Relaxed structures: LaNi2PC

In LaNi2PC, every P atom was replaced by Sb or Bi. Each began in the structure of LaNi2PC, and the atoms and the lattice relaxed within its symmetry.

LaNi2PC (Cmcm), relaxed in vdW-DF2 (VASP):
{"group": "Cmcm", "cell": {"a": 3.955, "b": 11.148, "c": 7.222}, "sites": [["C", "4a", 0, 0, 0], ["La", "4c", 0, 0.4646, 0.75], ["Ni", "8f", 0, 0.1676, 0.539], ["P", "4c", 0, 0.2691, 0.25]]}

LaNi2SbC (Cmcm), relaxed in vdW-DF2 (VASP):
{"group": "Cmcm", "cell": {"a": 4.165, "b": 12.757, "c": 7.174}, "sites": [["C", "4a", 0, 0, 0], ["La", "4c", 0, 0.4481, 0.75], ["Ni", "8f", 0, 0.1362, 0.5692], ["Sb", "4c", 0, 0.2709, 0.25]]}

LaNi2BiC (Cmcm), relaxed in PBEsol (our DFT code):
{"group": "Cmcm", "cell": {"a": 4.086, "b": 12.441, "c": 6.875}, "sites": [["Bi", "4c", 0, 0.2682, 0.25], ["C", "4a", 0, 0, 0], ["La", "4c", 0, 0.451, 0.75], ["Ni", "8f", 0, 0.1353, 0.5695]]}

LaNi2BiC (Cmcm), relaxed in vdW-DF2 (VASP):
{"group": "Cmcm", "cell": {"a": 4.175, "b": 13.434, "c": 7.258}, "sites": [["Bi", "4c", 0, 0.2677, 0.25], ["C", "4a", 0, 0, 0], ["La", "4c", 0, 0.4527, 0.75], ["Ni", "8f", 0, 0.1276, 0.5722]]}

LaNi2BiC (Cmcm), relaxed in HSE06 (our DFT code):
{"group": "Cmcm", "cell": {"a": 4.108, "b": 12.511, "c": 6.945}, "sites": [["Bi", "4c", 0, 0.2707, 0.25], ["C", "4a", 0, 0, 0], ["La", "4c", 0, 0.4474, 0.75], ["Ni", "8f", 0, 0.1334, 0.5685]]}
